Relaxed structures: CoAs2

Films of CoAs2 with (001) faces were cut to different thicknesses. Each has the bulk's composition, and bare surfaces. The in-plane lattice was held at the bulk's, and all atoms relaxed.

The (001) surface of CoAs2 (P21/c), 5.3 Å film, relaxed in PBEsol (GPAW):
12
Lattice="5.8586 0 0 0 5.8153 0 0 0 16.9158" pbc="T T F"
As 1.753 3.752 6.897
As 4.682 4.971 6.897
As 2.945 0.859 7.394
As 0.016 2.049 7.394
Co 3.784 2.998 7.379
Co 0.855 5.725 7.379
Co 2.392 0.091 9.537
Co 5.322 2.817 9.537
As 3.231 3.767 9.522
As 0.302 4.956 9.522
As 4.424 0.845 10.019
As 1.494 2.063 10.019

The (001) surface of CoAs2 (P21/c), 8.0 Å film, relaxed in PBEsol (GPAW):
18
Lattice="5.8586 0 0 0 5.8153 0 0 0 19.5683" pbc="T T F"
As 1.991 3.733 6.82
As 4.92 4.991 6.82
Co 4.047 2.964 7.423
Co 1.118 5.759 7.424
As 3.216 0.811 7.533
As 0.287 2.097 7.532
As 3.246 3.737 9.37
As 0.316 4.99 9.373
Co 2.436 0.002 9.781
Co 5.364 2.91 9.787
As 4.554 0.829 10.198
As 1.626 2.083 10.195
As 4.584 3.719 12.035
As 1.654 5.005 12.036
Co 3.752 0.057 12.145
Co 0.823 2.852 12.144
As 5.809 0.826 12.749
As 2.88 2.083 12.748

The (001) surface of CoAs2 (P21/c), 10.6 Å film, relaxed in PBEsol (GPAW):
24
Lattice="5.8586 0 0 0 5.8153 0 0 0 22.2208" pbc="T T F"
As 1.689 3.742 6.841
As 4.684 5.004 6.77
Co 3.76 2.977 7.173
As 2.953 0.847 7.411
Co 0.847 5.757 7.397
As 5.851 2.105 7.581
As 3.305 3.729 9.271
As 0.235 5.011 9.419
Co 2.392 0.016 9.585
Co 5.363 2.905 9.97
As 1.648 2.111 10.146
As 4.456 0.784 10.404
As 2.038 5.031 11.817
As 4.846 3.704 12.075
Co 1.131 2.91 12.251
Co 4.102 5.799 12.636
As 0.4 0.805 12.802
As 3.189 2.086 12.949
As 0.643 3.711 14.639
Co 5.647 0.058 14.824
As 3.541 4.968 14.81
Co 2.734 2.838 15.048
As 4.805 2.073 15.379
As 1.81 0.811 15.45
